Computed properties of Y3Si2C2 (I4/mmm)

This crystal was built from U3Si2C2 (I4/mmm) by replacing U by Y.

How was it computed?
We optimised the atoms and lattice with plane-wave PBEsol, keeping the symmetry. For comparison we relaxed it with the hybrid HSE06, the machine-learned potential SevenNet-l3i5 and r2SCAN.

Computing times, on virtual CPUs of a shared AMD EPYC server
Method | k-points | One run
PBEsol | 10×10×10 | 30 s on 1 CPU
r2SCAN | 10×10×10 | 32 s on 1 CPU
HSE06 | 8×8×8 | 2.4 min on 6 CPUs
HISS | 8×8×8 | 4.4 min on 8 CPUs
SevenNet-l3i5 | n/a | under 1 s on 1 CPU
One run is the wall time to compute the 7-atom cell from scratch, at fixed geometry with those k-points, plus any analysis of its bands, orbitals and charges, which differs between methods.

The formation energy's elemental references include diamond-cubic C. HSE06 tends to make a metal's bands too wide and its moments too large, so a GGA is often nearer to measurement. The density of states is a broadened average over interpolated bands, and can be 20% or more from the value at the Fermi level itself.

Where are the atoms?
The crystal is tetragonal (I4/mmm). Its primitive cell in fractional coordinates:
a, b, c = 3.54, 3.54, 10.016 Å; α, β, γ = 100.18°, 79.82°, 90°
C 0.6884 0.3116 0.6232
C 0.3116 0.6884 0.3768
Si 0.5944 0.4056 0.8111
Si 0.4056 0.5944 0.1889
Y 0.8123 0.1877 0.3754
Y 0.1877 0.8123 0.6246
Y 0 0 0

What does the calculation predict?
Property | PBEsol | HSE06 | SevenNet-l3i5 | r2SCAN
Formation energy (eV/atom) | −0.540 | −0.546 | −0.494 | −0.615
Volume per atom (Å³) | 17.36 | 17.82 | 18.14 | 17.98
Bulk modulus (GPa) | 103 | n/a | 102 | 100
Density of states at E_F (states/eV per atom) | 0.58 | 0.45 | n/a | 0.54
Shear modulus (GPa) | 50 | n/a | 49 | 44
Debye temperature from elasticity (K) | 418 | n/a | 415 | 395
Highest phonon at Γ (cm⁻¹) | 801 | n/a | 906 | 818

It has no band gap in PBEsol, and the states at the Fermi level are mainly Y d and C p. It has none in HSE06 or HISS either.

What is known of its stability?
At 0 K, PBEsol finds no imaginary vibration at the zone centre.